Relaxed structures: MoSSe

In MoSSe, one Se atom in 8 was replaced by P, Cl or As. All runs used one cell of 24 atoms, in which the atoms and the lattice relaxed.

P substituting for Se in MoSSe (P-6m2), 1 in 8, spin-polarized, relaxed in r2SCAN+D3(BJ):
{"group": "P3m1", "cell": {"a": 6.471, "c": 12.498}, "sites": [["Mo", "1a", 0, 0, 0.4979], ["Mo", "1c", "2/3", "1/3", 0.0047], ["Mo", "3d", 0.0002, 0.5001, 0.4969], ["Mo", "3d", 0.1646, 0.3292, 0.0043], ["P", "1a", 0, 0, 0.1243], ["S", "1c", "2/3", "1/3", 0.3749], ["S", "1c", "2/3", "1/3", 0.6197], ["S", "3d", 0.1656, 0.3313, 0.3747], ["S", "3d", 0.167, 0.3341, 0.62], ["Se", "1a", 0, 0, 0.8674], ["Se", "3d", 0.001, 0.5005, 0.1378], ["Se", "3d", 0.5011, 0.0021, 0.87]]}

P substituting for Se in MoSSe (P-6m2), 1 in 8, spin-polarized, relaxed in rVV10:
{"group": "P3m1", "cell": {"a": 6.571, "c": 12.629}, "sites": [["Mo", "1a", 0, 0, 0.4986], ["Mo", "1c", "2/3", "1/3", 0.0041], ["Mo", "3d", 0.0002, 0.5001, 0.4975], ["Mo", "3d", 0.1645, 0.329, 0.0038], ["P", "1a", 0, 0, 0.124], ["S", "1c", "2/3", "1/3", 0.375], ["S", "1c", "2/3", "1/3", 0.6208], ["S", "3d", 0.1657, 0.3313, 0.3748], ["S", "3d", 0.167, 0.3341, 0.6211], ["Se", "1a", 0, 0, 0.8654], ["Se", "3d", 0.001, 0.5005, 0.1385], ["Se", "3d", 0.501, 0.002, 0.8682]]}

Cl substituting for Se in MoSSe (P-6m2), 1 in 8, spin-polarized, relaxed in r2SCAN+D3(BJ):
{"group": "P3m1", "cell": {"a": 6.438, "c": 12.627}, "sites": [["Cl", "1a", 0, 0, 0.1315], ["Mo", "1a", 0, 0, 0.4994], ["Mo", "1c", "2/3", "1/3", 0.0006], ["Mo", "3d", 0.1668, 0.3336, 0.001], ["Mo", "3d", 0.5001, 0.0002, 0.4993], ["S", "1c", "2/3", "1/3", 0.3773], ["S", "1c", "2/3", "1/3", 0.6214], ["S", "3d", 0.1665, 0.333, 0.3773], ["S", "3d", 0.1667, 0.3334, 0.6213], ["Se", "1a", 0, 0, 0.8664], ["Se", "3d", 0.0029, 0.5015, 0.8672], ["Se", "3d", 0.5005, 0.001, 0.1351]]}

Cl substituting for Se in MoSSe (P-6m2), 1 in 8, spin-polarized, relaxed in rVV10:
{"group": "P3m1", "cell": {"a": 6.537, "c": 12.738}, "sites": [["Cl", "1a", 0, 0, 0.1331], ["Mo", "1a", 0, 0, 0.4994], ["Mo", "1c", "2/3", "1/3", 0.0006], ["Mo", "3d", 0.1664, 0.3328, 0.001], ["Mo", "3d", 0.5001, 0.0002, 0.4993], ["S", "1c", "2/3", "1/3", 0.3766], ["S", "1c", "2/3", "1/3", 0.6221], ["S", "3d", 0.1665, 0.333, 0.3766], ["S", "3d", 0.1667, 0.3334, 0.622], ["Se", "1a", 0, 0, 0.8647], ["Se", "3d", 0.003, 0.5015, 0.8658], ["Se", "3d", 0.5004, 0.0009, 0.1366]]}

As substituting for Se in MoSSe (P-6m2), 1 in 8, spin-polarized, relaxed in r2SCAN+D3(BJ):
{"group": "P3m1", "cell": {"a": 6.464, "c": 12.639}, "sites": [["As", "1a", 0, 0, 0.1391], ["Mo", "1a", 0, 0, 0.4992], ["Mo", "1c", "2/3", "1/3", 0.0012], ["Mo", "3d", 0.0001, 0.5, 0.499], ["Mo", "3d", 0.1628, 0.3256, 0.0004], ["S", "1c", "2/3", "1/3", 0.3778], ["S", "1c", "2/3", "1/3", 0.6203], ["S", "3d", 0.1664, 0.3328, 0.3777], ["S", "3d", 0.1667, 0.3335, 0.6204], ["Se", "1a", 0, 0, 0.8651], ["Se", "3d", 0.0009, 0.5005, 0.1333], ["Se", "3d", 0.5004, 0.0008, 0.8683]]}

As substituting for Se in MoSSe (P-6m2), 1 in 8, spin-polarized, relaxed in rVV10:
{"group": "P3m1", "cell": {"a": 6.556, "c": 12.773}, "sites": [["As", "1a", 0, 0, 0.1412], ["Mo", "1a", 0, 0, 0.4994], ["Mo", "1c", "2/3", "1/3", 0.0009], ["Mo", "3d", 0, 0.5, 0.4993], ["Mo", "3d", 0.1636, 0.3271, 0.9999], ["S", "1c", "2/3", "1/3", 0.3775], ["S", "1c", "2/3", "1/3", 0.6212], ["S", "3d", 0.1665, 0.333, 0.3774], ["S", "3d", 0.1667, 0.3334, 0.6213], ["Se", "1a", 0, 0, 0.864], ["Se", "3d", 0.0004, 0.5002, 0.1343], ["Se", "3d", 0.5002, 0.0004, 0.8663]]}
